Relaxed structures: NaBeP

In NaBeP, every P atom was replaced by As or Sb. Each began in the structure of NaBeP, and the atoms and the lattice relaxed within its symmetry.

NaBeP (P-6m2), relaxed in ωB97X (VASP):
{"group": "P-6m2", "cell": {"a": 3.672, "c": 4.521}, "sites": [["Be", "1b", 0, 0, 0.5], ["Na", "1e", "2/3", "1/3", 0], ["P", "1d", "1/3", "2/3", 0.5]]}

NaBeAs (P-6m2), relaxed in LDA (VASP):
{"group": "P-6m2", "cell": {"a": 3.759, "c": 4.445}, "sites": [["As", "1d", "1/3", "2/3", 0.5], ["Be", "1b", 0, 0, 0.5], ["Na", "1e", "2/3", "1/3", 0]]}

NaBeAs (P-6m2), relaxed in ωB97X (VASP):
{"group": "P-6m2", "cell": {"a": 3.813, "c": 4.642}, "sites": [["As", "1d", "1/3", "2/3", 0.5], ["Be", "1b", 0, 0, 0.5], ["Na", "1e", "2/3", "1/3", 0]]}

NaBeSb (P-6m2), relaxed in HSE06 (our DFT code):
{"group": "P-6m2", "cell": {"a": 4.126, "c": 4.822}, "sites": [["Be", "1b", 0, 0, 0.5], ["Na", "1e", "2/3", "1/3", 0], ["Sb", "1d", "1/3", "2/3", 0.5]]}

NaBeSb (P-6m2), relaxed in LDA (VASP):
{"group": "P-6m2", "cell": {"a": 4.087, "c": 4.65}, "sites": [["Be", "1b", 0, 0, 0.5], ["Na", "1e", "2/3", "1/3", 0], ["Sb", "1d", "1/3", "2/3", 0.5]]}

NaBeSb (P-6m2), relaxed in ωB97X (VASP):
{"group": "P-6m2", "cell": {"a": 4.157, "c": 4.931}, "sites": [["Be", "1b", 0, 0, 0.5], ["Na", "1e", "2/3", "1/3", 0], ["Sb", "1d", "1/3", "2/3", 0.5]]}

NaBeAs (P-6m2), held on the lattice of NaBeP, relaxed in HSE06 (our DFT code):
{"group": "P-6m2", "cell": {"a": 3.659, "c": 4.489}, "sites": [["As", "1d", "1/3", "2/3", 0.5], ["Be", "1b", 0, 0, 0.5], ["Na", "1e", "2/3", "1/3", 0]]}

NaBeAs (P-6m2), held on the lattice of NaBeP, relaxed in PBEsol (our DFT code):
{"group": "P-6m2", "cell": {"a": 3.654, "c": 4.452}, "sites": [["As", "1d", "1/3", "2/3", 0.5], ["Be", "1b", 0, 0, 0.5], ["Na", "1e", "2/3", "1/3", 0]]}

NaBeAs (P-6m2), held on the lattice of NaBeP, relaxed in r2SCAN (our DFT code):
{"group": "P-6m2", "cell": {"a": 3.666, "c": 4.467}, "sites": [["As", "1d", "1/3", "2/3", 0.5], ["Be", "1b", 0, 0, 0.5], ["Na", "1e", "2/3", "1/3", 0]]}

NaBeAs (P-6m2), held on the lattice of NaBeP, relaxed in LDA (VASP):
{"group": "P-6m2", "cell": {"a": 3.624, "c": 4.359}, "sites": [["As", "1d", "1/3", "2/3", 0.5], ["Be", "1b", 0, 0, 0.5], ["Na", "1e", "2/3", "1/3", 0]]}

NaBeAs (P-6m2), held on the lattice of NaBeP, relaxed in ωB97X (VASP):
{"group": "P-6m2", "cell": {"a": 3.672, "c": 4.521}, "sites": [["As", "1d", "1/3", "2/3", 0.5], ["Be", "1b", 0, 0, 0.5], ["Na", "1e", "2/3", "1/3", 0]]}
